HfNbS3Te (Cm)

The starting structure is that of HfS2 (P-3m1), with 1/2 of the Hf replaced by Nb and 1/4 of the S replaced by Te in one ordered arrangement.

Method
VASP relaxed the cell in r2SCAN+D3(BJ), with PBE PAW potentials (S, Nb_sv, Te, Hf_pv), a 450 eV cutoff, Gaussian smearing of 0.1 eV. That geometry also served for the hybrid HSE06+D3(BJ) (VASP).

Computing times, on virtual CPUs of a shared Intel Xeon server
Method | k-points | One run
r2SCAN+D3(BJ) (VASP) | 10×6×10 | not given
r2SCAN+D3(BJ) (GPAW) | 10×6×10 | 5.9 min on 8 CPUs
r2SCAN (VASP) | 10×6×10 | not given
mBEEF (VASP) | 10×6×10 | not given
HSE06+D3(BJ) (VASP) | 10×6×10 | not given
One run is the wall time to compute the 6-atom cell from scratch, at fixed geometry with those k-points, plus any analysis of its bands, orbitals and charges, which differs between methods. HSE06+D3(BJ) (VASP) takes its exact exchange from every second k-point along each axis.

The formation energy's elemental references include the S8 molecule. HSE06+D3(BJ) tends to make a metal's bands too wide and its moments too large, so a GGA is often nearer to measurement. The density of states is a broadened average over interpolated bands, and can be 20% or more from the value at the Fermi level itself.

Properties
Formation energy (eV/atom): r2SCAN+D3(BJ) gives −1.294
Volume per atom (Å³): r2SCAN+D3(BJ) gives 23.03
Density of states at E_F (states/eV per atom): r2SCAN+D3(BJ) gives 0.47, HSE06+D3(BJ) gives 0.31

It has no band gap in r2SCAN+D3(BJ), and the states at the Fermi level are mainly Nb d. It has none in HSE06+D3(BJ) either.

Structure
The crystal is monoclinic (Cm). Its primitive cell in POSCAR format:
HfNbS3Te
1.0
0 3.5452 0
-2.7846 0 5.5139
4.1726 -1.7726 5.7345
S Nb Te Hf
3 1 1 1
Direct
0.1098 0.5505 0.2197
0.3763 0.9596 0.7526
0.8828 0.4602 0.7655
0.4962 0.5069 0.9924
0.6456 0.0211 0.2913
0.9893 0.0018 0.9785